Relaxed structures: InGaSbAs

Films of InGaSbAs with (11-20) faces were cut to different thicknesses. Each has the bulk's composition, and bare surfaces. Indices refer to the conventional cell of the ordered crystal (P3m1). The in-plane lattice was held at the bulk's, and all atoms relaxed.

The (11-20) surface of InGaSbAs (P3m1), 4.2 Å film, relaxed in LDA (VASP):
8
Lattice="7.0905 0 0 0 7.3653 0 0 0 15.1229" pbc="T T F"
Sb 4.673 1.061 5.996
As 0.943 6.281 6.541
Ga 6.974 0.974 7.2
In 3.377 6.415 7.384
In 3.377 2.732 7.739
Ga 6.974 4.656 7.923
As 0.943 2.598 8.582
Sb 4.673 4.744 9.127

The (11-20) surface of InGaSbAs (P3m1), 6.4 Å film, relaxed in LDA (VASP):
12
Lattice="7.0905 0 0 0 7.3653 0 0 0 17.2458" pbc="T T F"
Sb 4.606 1.458 6.084
As 0.808 6.055 6.462
In 3.342 6.494 6.827
Ga 6.958 0.845 7.045
In 3.579 2.209 8.623
As 0.908 2.468 8.623
Sb 4.654 4.813 8.623
Ga 0.245 4.996 8.623
Ga 6.958 0.845 10.2
In 3.342 6.494 10.419
As 0.808 6.055 10.783
Sb 4.606 1.458 11.162

The (11-20) surface of InGaSbAs (P3m1), 8.5 Å film, relaxed in LDA (VASP):
16
Lattice="7.0905 0 0 0 7.3653 0 0 0 19.3687" pbc="T T F"
Sb 4.612 1.371 5.913
As 0.808 6.108 6.645
In 3.332 6.564 7.001
Ga 6.866 0.874 7.137
In 3.526 2.31 8.331
As 0.889 2.476 8.61
Sb 4.616 4.836 8.722
Ga 0.195 4.922 8.696
Sb 4.616 1.153 10.647
Ga 0.195 1.24 10.673
As 0.889 6.159 10.759
In 3.526 5.993 11.037
Ga 6.866 4.556 12.232
In 3.332 2.881 12.368
As 0.808 2.426 12.724
Sb 4.612 5.053 13.455
